Computed properties of MoCoGe4 (Pmc21)

The starting structure is that of MoGe2 (Pnma), with 1/2 of the Mo replaced by Co in one ordered arrangement.

Method
r2SCAN: meta-GGA DFT (our DFT code), gave the structure
HSE06: hybrid DFT (our DFT code), at the r2SCAN geometry
PBEsol: plane-wave DFT (our DFT code), relaxed for itself
PET-OMat-S: machine-learned potential, relaxed for itself

Computing times, on virtual CPUs of a shared Intel Xeon server
Method | k-points | One run
r2SCAN (our DFT code) | 9×4×5 | 3.5 min on 2 CPUs
r2SCAN (GPAW) | 9×4×5 | not given
PBEsol (our DFT code) | 9×4×5 | 2.7 min on 2 CPUs
r2SCAN+rVV10 (our DFT code) | 9×4×5 | 3.9 min on 1 CPU
HSE06 (our DFT code) | 9×4×5 | 4 min on 8 CPUs
HISS (our DFT code) | 9×4×5 | 4 min on 8 CPUs
PET-OMat-S | n/a | under 1 s on 1 CPU
One run is the wall time to compute the 12-atom cell from scratch, at fixed geometry with those k-points, plus any analysis of its bands, orbitals and charges, which differs between methods.

The properties listed below are for a state with no moment on Co. HSE06 tends to make a metal's bands too wide and its moments too large, so a GGA is often nearer to measurement. The density of states is a broadened average over interpolated bands, and can be 20% or more from the value at the Fermi level itself.

Structure
data_MoCoGe4
_symmetry_space_group_name_H-M 'Pmc21'
_symmetry_Int_Tables_number 26
_cell_length_a 3.455
_cell_length_b 8.09
_cell_length_c 6.354
_cell_angle_alpha 90
_cell_angle_beta 90
_cell_angle_gamma 90
loop_
_atom_site_label
_atom_site_fract_x
_atom_site_fract_y
_atom_site_fract_z
Co1 0.5 0.404 0.2535
Ge1 0.5 0.1199 0.0596
Ge2 0 0.5998 0.4464
Ge3 0 0.2209 0.3608
Ge4 0.5 0.6831 0.1342
Mo1 0 0.0856 0.7455

Properties
Property | Method and value
Formation energy (eV/atom) | r2SCAN gives 0.033, PBEsol gives −0.150, PET-OMat-S gives −0.040
Volume per atom (Å³) | r2SCAN gives 14.80, PBEsol gives 14.61, PET-OMat-S gives 15.28
Density of states within 0.4 eV of E_F (states/eV per atom) | r2SCAN gives 0.38, HSE06 gives 0.27, PBEsol gives 0.42
Highest phonon at Γ (cm⁻¹) | PBEsol gives 288, PET-OMat-S gives 262

It has no band gap in r2SCAN, and the states at the Fermi level are mainly Co d and Mo d. It has none in HSE06 or HISS either.

Stability
At 0 K, PBEsol finds it unstable against strain. In r2SCAN it is unstable against its elements.